Relaxed structures: Sr2RuNbO6

Biaxial strain was applied to Sr2RuNbO6 in the (001) plane. Positive strain is tensile. The atoms and the rest of the lattice relaxed, so that the only stress is the imposed one.

Sr2RuNbO6 (I4/m), -1.5% biaxial strain in the (001) plane, spin-polarized, relaxed in PBEsol (VASP):
{"group": "I4/m", "cell": {"a": 5.492, "c": 8.033}, "sites": [["Nb", "2a", 0, 0, 0], ["O", "4e", 0, 0, 0.2486], ["O", "8h", 0.2109, 0.2866, 0], ["Ru", "2b", 0, 0, 0.5], ["Sr", "4d", 0, 0.5, 0.25]]}

Sr2RuNbO6 (I4/m), -0.75% biaxial strain in the (001) plane, spin-polarized, relaxed in PBEsol (VASP):
{"group": "I4/m", "cell": {"a": 5.534, "c": 7.988}, "sites": [["Nb", "2a", 0, 0, 0], ["O", "4e", 0, 0, 0.2487], ["O", "8h", 0.2153, 0.2822, 0], ["Ru", "2b", 0, 0, 0.5], ["Sr", "4d", 0, 0.5, 0.25]]}

Sr2RuNbO6 (I4/m), +0.75% biaxial strain in the (001) plane, spin-polarized, relaxed in PBEsol (VASP):
{"group": "I4/m", "cell": {"a": 5.618, "c": 7.909}, "sites": [["Nb", "2a", 0, 0, 0], ["O", "4e", 0, 0, 0.2487], ["O", "8h", 0.2236, 0.2735, 0], ["Ru", "2b", 0, 0, 0.5], ["Sr", "4d", 0, 0.5, 0.25]]}

Sr2RuNbO6 (I4/m), +1.5% biaxial strain in the (001) plane, spin-polarized, relaxed in PBEsol (VASP):
{"group": "I4/m", "cell": {"a": 5.66, "c": 7.875}, "sites": [["Nb", "2a", 0, 0, 0], ["O", "4e", 0, 0, 0.2487], ["O", "8h", 0.2276, 0.2693, 0], ["Ru", "2b", 0, 0, 0.5], ["Sr", "4d", 0, 0.5, 0.25]]}

Sr2RuNbO6 (I4/m), +1.5% biaxial strain in the (001) plane, other dimensions held, spin-polarized, relaxed in PBEsol (VASP):
{"group": "I4/m", "cell": {"a": 5.66, "c": 7.947}, "sites": [["Nb", "2a", 0, 0, 0], ["O", "4e", 0, 0, 0.2485], ["O", "8h", 0.2262, 0.2704, 0], ["Ru", "2b", 0, 0, 0.5], ["Sr", "4d", 0, 0.5, 0.25]]}
